Relaxed structures: Sb2Se2Te

One point defect at a time was put into a sheet of strained Sb2Se2Te: Se vacancy (3-fold site); Sb vacancy (next to 3 Se and 3 Te). The perfect cell has 35 atoms. Its lattice was held, and the atoms relaxed.

A neutral Se vacancy (3-fold site) in a sheet of Sb2Se2Te, under +1.5% of biaxial strain in its plane, 35-atom cell, relaxed in PBE (VASP):
34
Lattice="2.1047 -10.9361 0 8.4187 7.2908 0 0 0 19.9439" pbc="T T F"
Se 2.067 -6.114 6.567
Se 6.36 -6.099 6.565
Se 4.166 -2.459 6.565
Se 8.416 -2.378 6.565
Se 6.299 1.267 6.567
Se 8.471 4.847 6.567
Sb 2.064 -8.48 8.022
Sb 4.229 -4.883 8.021
Sb 8.428 -4.832 8.021
Sb 2.103 -1.263 8.022
Sb 6.284 -1.221 8.021
Sb 8.419 2.43 8.001
Sb 4.252 2.453 8.022
Se 2.131 -3.597 9.796
Se 6.314 -3.645 9.806
Se 8.447 -0.047 9.796
Se 6.258 3.644 9.796
Se 4.196 -7.304 9.855
Se 0.018 -0.005 9.855
Se 4.205 0.018 9.855
Sb 2.105 1.215 11.628
Sb 6.281 -6.09 11.657
Sb 2.138 -6.049 11.659
Sb 8.448 -2.452 11.657
Sb 4.213 -2.394 11.657
Sb 6.321 1.173 11.659
Sb 8.379 4.876 11.659
Te 2.103 -8.524 13.395
Te 8.379 -4.89 13.41
Te 4.203 -4.811 13.41
Te 2.121 -1.208 13.395
Te 6.36 -1.234 13.41
Te 4.195 2.441 13.395
Te 8.419 2.43 13.378

A neutral Sb vacancy (next to 3 Se and 3 Te) in a sheet of Sb2Se2Te, under +1.5% of biaxial strain in its plane, 35-atom cell, relaxed in PBE (VASP):
34
Lattice="2.1047 -10.9361 0 8.4187 7.2908 0 0 0 19.9439" pbc="T T F"
Se 6.135 -6.234 6.497
Se 8.645 -2.506 6.497
Se 4.161 -2.196 6.497
Se 1.995 -6.193 6.563
Se 2.105 1.215 6.562
Se 6.267 1.368 6.563
Se 8.575 4.824 6.563
Sb 2.075 -8.532 7.984
Sb 2.143 -1.228 7.984
Sb 4.201 2.469 7.984
Sb 4.258 -5.028 8.067
Sb 8.539 -4.735 8.067
Sb 6.145 -1.173 8.067
Sb 8.419 2.43 8.065
Se 6.314 -3.645 9.69
Se 4.223 -7.128 9.843
Se 10.375 -3.715 9.843
Se 4.344 -0.094 9.843
Se 2.085 -3.65 9.89
Se 8.424 0.02 9.89
Se 6.328 3.63 9.89
Sb 2.076 -6.118 11.674
Sb 6.299 -6.117 11.697
Sb 4.181 -2.396 11.697
Sb 8.462 -2.422 11.697
Sb 6.291 1.261 11.674
Sb 8.47 4.857 11.674
Te 2.137 -8.555 13.285
Te 2.131 -1.162 13.285
Te 4.151 2.426 13.285
Te 4.203 -4.933 13.43
Te 8.485 -4.83 13.43
Te 6.254 -1.173 13.43
Te 8.419 2.43 13.421
